Relaxed structures: ZrO2

Shear strain was applied to ZrO2 between [110] and [001]. The strain is the decrease of the right angle between them, in hundredths of a radian. Only the atoms relaxed in the strained cells.

ZrO2 (P42/nmc), +1.12% shear strain between [110] and [001], relaxed in PBEsol (Quantum ESPRESSO):
{"group": "C2/c", "cell": {"a": 5.07, "b": 5.07, "c": 5.178, "beta": 90.64}, "sites": [["O", "8f", 0.25, 0.5, 0.5487], ["Zr", "4e", 0, 0.2526, 0.75]]}

ZrO2 (P42/nmc), +2.25% shear strain between [110] and [001], relaxed in PBEsol (Quantum ESPRESSO):
{"group": "C2/c", "cell": {"a": 5.07, "b": 5.07, "c": 5.179, "beta": 91.29}, "sites": [["O", "8f", 0.25, 0.4999, 0.5489], ["Zr", "4e", 0, 0.2551, 0.75]]}

ZrO2 (P42/nmc), +3.38% shear strain between [110] and [001], relaxed in PBEsol (Quantum ESPRESSO):
{"group": "C2/c", "cell": {"a": 5.071, "b": 5.07, "c": 5.179, "beta": 91.94}, "sites": [["O", "8f", 0.2499, 0.4999, 0.5491], ["Zr", "4e", 0, 0.2577, 0.75]]}
